Crystal record: EuPd2Si (Pnma)

The starting structure is that of TbPd2Ge (Pnma), with Tb replaced by Eu, and Ge replaced by Si.

VASP relaxed the atoms and the lattice in PBE+U, with PBE PAW potentials (Si, Pd, Eu), a 520 eV cutoff, Gaussian smearing of 0.1 eV, U = 6 eV on Eu f and 4×4×5 k-points along the computed cell's own vectors. The spins are collinear and spin–orbit coupling is left out, so no moment has an orbital part. An atom's moment is the part within a sphere round it, so the atoms' moments needn't add up to the cell's. In a test, a search of spin orders like the one below ended with antiparallel spins for three in four known antiferromagnets, and with parallel ones for seven in eight ferromagnets.

Computing times, on virtual CPUs of a shared Intel Xeon server
Method | k-points | Work | Runs | Total CPU time
PBE+U (VASP) | 4×4×5 | 1 cell of 16 atoms, relaxed | 5 | 27 h
A total includes any relaxation, mostly from another method's geometry, and further runs for band edges, spin states, other properties or references, whose cells and meshes can differ.

The PBE+U formation energy is against the pure elements, each relaxed by the same method, and has no fitted corrections. In a test on known compounds, such values lay typically 0.05 eV per atom from measured enthalpies, and over 0.18 in one case of ten. It doesn't show whether the crystal is stable against other compounds.

Net spin moment of the 16-atom cell: PBE+U gives 28.29 μB
Formation energy: PBE+U gives −0.749 eV/atom
Volume: PBE+U gives 19.12 Å³ per atom

In PBE+U the state given has parallel spins, and no gap or one of under 0.1 eV. Its spins started with sizes of 7 μB on Eu. The crystal was first relaxed from a start with parallel spins, and two other patterns of signs were then tried at that geometry. The first state is the one given. The nearest other had antiparallel spins that cancel, and lay within 1 meV per atom of Eu of it, above or below. So small a difference leaves the true order open. The relaxation kept the symmetry of the atoms and their starting spins. Any distortions of under 0.02 Å were then averaged out.

The crystal is orthorhombic, Pnma (No. 62), with a = 7.628 Å, b = 6.952 Å, c = 5.769 Å. These and the sites are of the conventional cell, and the computed one has 16 atoms.

Element | Site | Position | Spin moment in PBE+U (μB)
Si | 4c | 0.3730, 1/4, 0.3645 | 0.00
Pd | 8d | 0.1664, 0.0545, 0.0999 | −0.01
Eu | 4c | 0.0236, 1/4, 0.6305 | 6.71